Relaxed structures: CdZn2O3

A uniaxial stress strained CdZn2O3 along [100]. Positive strain is tensile. Indices refer to the conventional cell of the ordered crystal (Cm). The atoms and the rest of the lattice relaxed, so that the only stress is the imposed one.

CdZn2O3 (Cm), relaxed in PBEsol (VASP):
{"group": "Cm", "cell": {"a": 12.164, "b": 3.33, "c": 8.062, "beta": 104.33}, "sites": [["Cd", "2a", 0.1141, 0, 0.2208], ["Cd", "2a", 0.3821, 0, 0.2724], ["O", "2a", 0.0943, 0.5, 0.0408], ["O", "2a", 0.1488, 0.5, 0.683], ["O", "2a", 0.2634, 0, 0.4376], ["O", "2a", 0.3146, 0, 0.9929], ["O", "2a", 0.4294, 0.5, 0.7391], ["O", "2a", 0.4913, 0.5, 0.3747], ["Zn", "2a", 0.0573, 0, 0.6212], ["Zn", "2a", 0.222, 0.5, 0.9291], ["Zn", "2a", 0.2784, 0.5, 0.5721], ["Zn", "2a", 0.4437, 0, 0.8768]]}

CdZn2O3 (Cm), -1.5% uniaxial strain along [100], relaxed in PBEsol (VASP):
{"group": "Cm", "cell": {"a": 11.981, "b": 3.346, "c": 8.104, "beta": 104.21}, "sites": [["Cd", "2a", 0.1142, 0, 0.2199], ["Cd", "2a", 0.3822, 0, 0.2709], ["O", "2a", 0.0943, 0.5, 0.0427], ["O", "2a", 0.1485, 0.5, 0.6837], ["O", "2a", 0.2635, 0, 0.4389], ["O", "2a", 0.3142, 0, 0.9935], ["O", "2a", 0.4297, 0.5, 0.7407], ["O", "2a", 0.4907, 0.5, 0.3755], ["Zn", "2a", 0.0577, 0, 0.6203], ["Zn", "2a", 0.2222, 0.5, 0.9283], ["Zn", "2a", 0.2787, 0.5, 0.5705], ["Zn", "2a", 0.4437, 0, 0.8756]]}

CdZn2O3 (Cm), +1.5% uniaxial strain along [100], relaxed in PBEsol (VASP):
{"group": "Cm", "cell": {"a": 12.346, "b": 3.316, "c": 8.014, "beta": 104.46}, "sites": [["Cd", "2a", 0.114, 0, 0.2218], ["Cd", "2a", 0.3821, 0, 0.274], ["O", "2a", 0.0943, 0.5, 0.039], ["O", "2a", 0.149, 0.5, 0.6821], ["O", "2a", 0.2634, 0, 0.4366], ["O", "2a", 0.3149, 0, 0.9922], ["O", "2a", 0.4293, 0.5, 0.7377], ["O", "2a", 0.4917, 0.5, 0.3738], ["Zn", "2a", 0.057, 0, 0.6221], ["Zn", "2a", 0.2219, 0.5, 0.9299], ["Zn", "2a", 0.2782, 0.5, 0.5736], ["Zn", "2a", 0.4437, 0, 0.8779]]}

CdZn2O3 (Cm), +3% uniaxial strain along [100], relaxed in PBEsol (VASP):
{"group": "Cm", "cell": {"a": 12.529, "b": 3.302, "c": 7.963, "beta": 104.56}, "sites": [["Cd", "2a", 0.114, 0, 0.2229], ["Cd", "2a", 0.3822, 0, 0.2754], ["O", "2a", 0.0942, 0.5, 0.0372], ["O", "2a", 0.1491, 0.5, 0.6811], ["O", "2a", 0.2634, 0, 0.4355], ["O", "2a", 0.315, 0, 0.9915], ["O", "2a", 0.4291, 0.5, 0.7364], ["O", "2a", 0.492, 0.5, 0.3729], ["Zn", "2a", 0.0568, 0, 0.623], ["Zn", "2a", 0.2217, 0.5, 0.9306], ["Zn", "2a", 0.2782, 0.5, 0.5751], ["Zn", "2a", 0.4437, 0, 0.8791]]}

CdZn2O3 (Cm), +3% uniaxial strain along [100], other dimensions held, relaxed in PBEsol (VASP):
{"group": "Cm", "cell": {"a": 12.529, "b": 3.33, "c": 8.077, "beta": 104.74}, "sites": [["Cd", "2a", 0.1134, 0, 0.222], ["Cd", "2a", 0.3821, 0, 0.2755], ["O", "2a", 0.0945, 0.5, 0.0385], ["O", "2a", 0.1495, 0.5, 0.6821], ["O", "2a", 0.2633, 0, 0.4354], ["O", "2a", 0.3154, 0, 0.9927], ["O", "2a", 0.4293, 0.5, 0.7368], ["O", "2a", 0.4921, 0.5, 0.3732], ["Zn", "2a", 0.0568, 0, 0.6219], ["Zn", "2a", 0.2216, 0.5, 0.9303], ["Zn", "2a", 0.2779, 0.5, 0.5738], ["Zn", "2a", 0.4437, 0, 0.8784]]}
